Relaxed structures: BiI3

In BiI3, every Bi atom was replaced by Sc, As, Y or Sb. Each began in the structure of BiI3, and the atoms and the lattice relaxed within its symmetry.

BiI3 (P-31m), relaxed in PBE+D3(BJ) (VASP):
{"group": "P-31m", "cell": {"a": 7.51, "c": 6.926}, "sites": [["Bi", "2c", "1/3", "2/3", 0], ["I", "6k", 0, 0.3306, 0.7394]]}

BiI3 (P-31m), relaxed in rev-vdW-DF2 (CP2K):
{"group": "P-31m", "cell": {"a": 7.611, "c": 7.02}, "sites": [["Bi", "2c", "1/3", "2/3", 0], ["I", "6k", 0, 0.3314, 0.7404]]}

ScI3 (P-31m), relaxed in PBE+D3(BJ) (VASP):
{"group": "P-31m", "cell": {"a": 7.103, "c": 6.765}, "sites": [["I", "6k", 0, 0.341, 0.753], ["Sc", "2c", "1/3", "2/3", 0]]}

ScI3 (P-31m), relaxed in rev-vdW-DF2 (CP2K):
{"group": "P-31m", "cell": {"a": 7.171, "c": 6.852}, "sites": [["I", "6k", 0, 0.3432, 0.7558], ["Sc", "2c", "1/3", "2/3", 0]]}

AsI3 (P-31m), relaxed in PBE+D3(BJ) (VASP):
{"group": "P-31m", "cell": {"a": 7.059, "c": 6.789}, "sites": [["As", "2c", "1/3", "2/3", 0], ["I", "6k", 0, 0.3404, 0.754]]}

AsI3 (P-31m), relaxed in rev-vdW-DF2 (CP2K):
{"group": "P-31m", "cell": {"a": 7.151, "c": 6.889}, "sites": [["As", "2c", "1/3", "2/3", 0], ["I", "6k", 0, 0.3409, 0.7548]]}

YI3 (P-31m), relaxed in PBE+D3(BJ) (VASP):
{"group": "P-31m", "cell": {"a": 7.423, "c": 6.91}, "sites": [["I", "6k", 0, 0.3379, 0.7465], ["Y", "2c", "1/3", "2/3", 0]]}

YI3 (P-31m), relaxed in rev-vdW-DF2 (CP2K):
{"group": "P-31m", "cell": {"a": 7.482, "c": 6.981}, "sites": [["I", "6k", 0, 0.3392, 0.7485], ["Y", "2c", "1/3", "2/3", 0]]}

SbI3 (P-31m), relaxed in PBE+D3(BJ) (VASP):
{"group": "P-31m", "cell": {"a": 7.373, "c": 6.886}, "sites": [["I", "6k", 0, 0.3328, 0.7425], ["Sb", "2c", "1/3", "2/3", 0]]}

SbI3 (P-31m), relaxed in rev-vdW-DF2 (CP2K):
{"group": "P-31m", "cell": {"a": 7.481, "c": 6.979}, "sites": [["I", "6k", 0, 0.333, 0.743], ["Sb", "2c", "1/3", "2/3", 0]]}

YI3 (P-31m), held on the lattice of BiI3, relaxed in PBE+D3(BJ) (VASP):
{"group": "P-31m", "cell": {"a": 7.51, "c": 6.926}, "sites": [["I", "6k", 0, 0.3413, 0.7486], ["Y", "2c", "1/3", "2/3", 0]]}

YI3 (P-31m), held on the lattice of BiI3, relaxed in rev-vdW-DF2 (CP2K):
{"group": "P-31m", "cell": {"a": 7.611, "c": 7.021}, "sites": [["I", "6k", 0, 0.3446, 0.7518], ["Y", "2c", "1/3", "2/3", 0]]}
